Relaxed structures: Ag2TlAsS4

Films of Ag2TlAsS4 were cut with (001), (010) or (100) faces. Each has the bulk's composition, and bare surfaces. Indices refer to the conventional cell of the ordered crystal (I222). The in-plane lattice was held at the bulk's, and all atoms relaxed.

Ag2TlAsS4 (I222), relaxed in PBEsol (VASP):
{"group": "I222", "cell": {"a": 6.645, "b": 6.78, "c": 8.042}, "sites": [["Ag", "4j", 0, 0.5, 0.1972], ["As", "2c", 0, 0, 0.5], ["S", "8k", 0.1917, 0.1923, 0.3469], ["Tl", "2a", 0, 0, 0]]}

Ag2TlAsS4 (I222), relaxed in LDA (our DFT code):
{"group": "I222", "cell": {"a": 6.625, "b": 6.629, "c": 7.843}, "sites": [["Ag", "4j", 0, 0.5, 0.3018], ["As", "2c", 0, 0, 0.5], ["S", "8k", 0.1963, 0.1926, 0.6543], ["Tl", "2a", 0, 0, 0]]}

The (001) surface of Ag2TlAsS4 (I222), 12.1 Å film, relaxed in r2SCAN (our DFT code):
24
Lattice="6.7101 0 0 0 6.937 0 0 0 24.2616" pbc="T T F"
S 1.319 1.238 6.807
S 5.391 5.699 6.807
Ag 3.355 0 6.953
As 0 0 8.008
Tl 3.355 3.468 8.128
S 5.475 1.311 9.282
S 1.235 5.625 9.282
Ag 3.355 0 9.97
Ag 0 3.468 10.137
S 2.1 2.182 10.886
S 4.61 4.755 10.886
Tl 0 0 12.131
As 3.355 3.468 12.131
S 4.61 2.182 13.376
S 2.1 4.755 13.376
Ag 0 3.468 14.124
Ag 3.355 0 14.291
S 1.235 1.311 14.98
S 5.475 5.625 14.98
Tl 3.355 3.468 16.134
As 0 0 16.254
Ag 3.355 0 17.309
S 5.391 1.238 17.455
S 1.319 5.699 17.455

The (001) surface of Ag2TlAsS4 (I222), 12.1 Å film, relaxed in PBEsol (VASP):
24
Lattice="6.6442 0 0 0 6.7818 0 0 0 24.2616" pbc="T T F"
S 1.336 1.24 6.85
S 5.309 5.542 6.85
Ag 3.322 0 7.031
As 0 0 8.052
Tl 3.322 3.391 8.191
S 5.399 1.312 9.336
S 1.245 5.469 9.336
Ag 3.322 0 10.005
Ag 0 3.391 10.16
S 2.055 2.098 10.88
S 4.589 4.684 10.88
Tl 0 0 12.131
As 3.322 3.391 12.131
S 4.589 2.098 13.382
S 2.055 4.684 13.382
Ag 0 3.391 14.102
Ag 3.322 0 14.256
S 1.245 1.312 14.926
S 5.399 5.469 14.926
Tl 3.322 3.391 16.071
As 0 0 16.209
Ag 3.322 0 17.231
S 5.309 1.24 17.411
S 1.336 5.542 17.411

The (001) surface of Ag2TlAsS4 (I222), 12.1 Å film, relaxed in LDA (our DFT code):
24
Lattice="6.6279 0 0 0 6.6259 0 0 0 24.2616" pbc="T T F"
S 1.35 1.233 6.961
S 5.278 5.393 6.961
Ag 3.314 0 7.185
As 0 0 8.131
Tl 3.314 3.313 8.256
S 5.378 1.3 9.4
S 1.25 5.326 9.4
Ag 3.314 0 10.093
Ag 0 3.313 10.17
S 2.042 2.034 10.894
S 4.586 4.592 10.894
Tl 0 0 12.131
As 3.314 3.313 12.131
S 4.586 2.034 13.368
S 2.042 4.592 13.368
Ag 0 3.313 14.091
Ag 3.314 0 14.169
S 1.25 1.3 14.862
S 5.378 5.326 14.862
Tl 3.314 3.313 16.005
As 0 0 16.131
Ag 3.314 0 17.077
S 5.278 1.233 17.301
S 1.35 5.393 17.301

The (001) surface of Ag2TlAsS4 (I222), 12.1 Å film, relaxed in HSE06 (our DFT code):
24
Lattice="6.739 0 0 0 6.7373 0 0 0 24.2616" pbc="T T F"
S 1.311 1.222 6.587
S 5.428 5.515 6.587
Ag 3.37 0 6.673
As 0 0 7.804
Tl 3.37 3.369 8.001
S 5.506 1.271 9.095
S 1.233 5.466 9.095
Ag 3.37 0 9.93
Ag 0 3.369 9.94
S 2.114 2.107 10.88
S 4.625 4.63 10.88
Tl 0 0 12.131
As 3.37 3.369 12.131
S 4.625 2.107 13.381
S 2.114 4.63 13.381
Ag 3.37 0 14.331
Ag 0 3.369 14.321
S 1.233 1.271 15.166
S 5.506 5.466 15.166
Tl 3.37 3.369 16.26
As 0 0 16.458
Ag 3.37 0 17.588
S 5.428 1.222 17.675
S 1.311 5.515 17.675

The (010) surface of Ag2TlAsS4 (I222), 10.1 Å film, relaxed in r2SCAN (our DFT code):
24
Lattice="8.2101 0 0 0 6.7101 0 0 0 22.3689" pbc="T T F"
S 7.036 2.012 6.403
S 1.174 4.698 6.403
As 0 3.355 7.616
Tl 4.105 3.355 7.645
Ag 6.774 0.135 7.975
Ag 1.436 6.575 7.975
S 1.316 2.136 8.94
S 6.894 4.574 8.94
S 5.306 1.293 9.889
S 2.904 5.417 9.889
Tl 0 0 11.184
As 4.105 0 11.184
Ag 2.345 3.355 11.184
Ag 5.865 3.355 11.184
S 2.904 1.293 12.48
S 5.306 5.417 12.48
S 6.894 2.136 13.429
S 1.316 4.574 13.429
Ag 1.436 0.135 14.394
Ag 6.774 6.575 14.394
Tl 4.105 3.355 14.724
As 0 3.355 14.753
S 1.174 2.012 15.965
S 7.036 4.698 15.965

The (010) surface of Ag2TlAsS4 (I222), 10.1 Å film, relaxed in PBEsol (VASP):
24
Lattice="8.0436 0 0 0 6.6442 0 0 0 22.3689" pbc="T T F"
S 6.874 1.955 6.449
S 1.169 4.69 6.449
As 0 3.322 7.656
Tl 4.022 3.322 7.685
Ag 6.627 0.16 8.072
Ag 1.416 6.484 8.072
S 1.329 2.096 8.985
S 6.715 4.548 8.985
S 5.213 1.318 9.881
S 2.831 5.327 9.881
Tl 0 0 11.184
As 4.022 0 11.184
Ag 2.294 3.322 11.184
Ag 5.749 3.322 11.184
S 2.831 1.318 12.488
S 5.213 5.327 12.488
S 6.715 2.096 13.384
S 1.329 4.548 13.384
Ag 1.416 0.16 14.297
Ag 6.627 6.484 14.297
As 0 3.322 14.713
Tl 4.022 3.322 14.683
S 1.169 1.955 15.92
S 6.874 4.69 15.92

The (010) surface of Ag2TlAsS4 (I222), 10.1 Å film, relaxed in HSE06 (our DFT code):
24
Lattice="8.5969 0 0 0 6.739 0 0 0 22.3689" pbc="T T F"
S 7.399 2.044 6.493
S 1.198 4.695 6.493
As 0 3.37 7.691
Tl 4.298 3.37 7.752
Ag 7.103 0.131 8.021
Ag 1.494 6.608 8.021
S 1.322 2.151 8.991
S 7.275 4.588 8.991
S 5.521 1.282 9.91
S 3.076 5.457 9.91
Tl 0 0 11.184
As 4.298 0 11.184
Ag 2.337 3.37 11.184
Ag 6.26 3.37 11.184
S 3.076 1.282 12.459
S 5.521 5.457 12.459
S 7.275 2.151 13.378
S 1.322 4.588 13.378
Ag 1.494 0.131 14.348
Ag 7.103 6.608 14.348
Tl 4.298 3.37 14.616
As 0 3.37 14.677
S 1.198 2.044 15.876
S 7.399 4.695 15.876

The (100) surface of Ag2TlAsS4 (I222), 10.0 Å film, relaxed in r2SCAN (our DFT code):
24
Lattice="6.937 0 0 0 8.2101 0 0 0 22.1926" pbc="T T F"
S 4.848 1.166 6.454
S 2.089 7.044 6.454
As 3.468 0 7.638
Tl 3.468 4.105 7.637
Ag 6.804 1.419 8.008
Ag 0.133 6.792 8.008
S 2.212 1.324 8.927
S 4.725 6.886 8.927
S 5.611 2.911 9.824
S 1.325 5.299 9.824
Tl 0 0 11.096
Ag 3.468 2.32 11.096
As 0 4.105 11.096
Ag 3.468 5.89 11.096
S 1.325 2.911 12.368
S 5.611 5.299 12.368
S 4.725 1.324 13.265
S 2.212 6.886 13.265
Ag 0.133 1.419 14.185
Ag 6.804 6.792 14.185
As 3.468 0 14.555
Tl 3.468 4.105 14.555
S 2.089 1.166 15.738
S 4.848 7.044 15.738

The (100) surface of Ag2TlAsS4 (I222), 10.0 Å film, relaxed in PBEsol (VASP):
24
Lattice="6.7818 0 0 0 8.0436 0 0 0 22.1926" pbc="T T F"
S 4.777 1.168 6.448
S 2.005 6.875 6.448
As 3.391 0 7.637
Tl 3.391 4.022 7.651
Ag 6.626 1.403 8.048
Ag 0.155 6.64 8.048
S 2.135 1.332 8.941
S 4.647 6.711 8.941
S 5.443 2.834 9.81
S 1.339 5.209 9.81
Tl 0 0 11.096
Ag 3.391 2.317 11.096
As 0 4.022 11.096
Ag 3.391 5.726 11.096
S 1.339 2.834 12.383
S 5.443 5.209 12.383
S 4.647 1.332 13.251
S 2.135 6.711 13.251
Ag 0.155 1.403 14.144
Ag 6.626 6.64 14.144
Tl 3.391 4.022 14.541
As 3.391 0 14.555
S 2.005 1.168 15.745
S 4.777 6.875 15.745

The (100) surface of Ag2TlAsS4 (I222), 10.0 Å film, relaxed in LDA (our DFT code):
24
Lattice="6.6259 0 0 0 7.8432 0 0 0 22.1926" pbc="T T F"
S 4.75 1.106 6.431
S 1.876 6.737 6.431
As 3.313 0 7.573
Tl 3.313 3.922 7.675
Ag 6.422 1.389 8.197
Ag 0.204 6.455 8.197
S 2.118 1.329 8.93
S 4.508 6.514 8.93
S 5.232 2.752 9.868
S 1.394 5.091 9.868
Tl 0 0 11.096
Ag 3.313 1.526 11.096
As 0 3.922 11.096
Ag 3.313 6.317 11.096
S 1.394 2.752 12.325
S 5.232 5.091 12.325
S 4.508 1.329 13.262
S 2.118 6.514 13.262
Ag 0.204 1.389 13.996
Ag 6.422 6.455 13.996
Tl 3.313 3.922 14.518
As 3.313 0 14.619
S 1.876 1.106 15.762
S 4.75 6.737 15.762

The (100) surface of Ag2TlAsS4 (I222), 10.0 Å film, relaxed in HSE06 (our DFT code):
24
Lattice="6.7373 0 0 0 8.5969 0 0 0 22.1926" pbc="T T F"
S 4.694 1.198 6.405
S 2.043 7.399 6.405
As 3.369 0 7.604
Tl 3.369 4.298 7.665
Ag 6.607 1.493 7.935
Ag 0.131 7.104 7.935
S 2.151 1.322 8.904
S 4.586 7.275 8.904
S 5.456 3.076 9.823
S 1.281 5.521 9.823
Tl 0 0 11.096
Ag 3.369 2.328 11.096
As 0 4.298 11.096
Ag 3.369 6.269 11.096
S 1.281 3.076 12.37
S 5.456 5.521 12.37
S 4.586 1.322 13.289
S 2.151 7.275 13.289
Ag 0.131 1.493 14.257
Ag 6.607 7.104 14.257
Tl 3.369 4.298 14.528
As 3.369 0 14.589
S 2.043 1.198 15.787
S 4.694 7.399 15.787
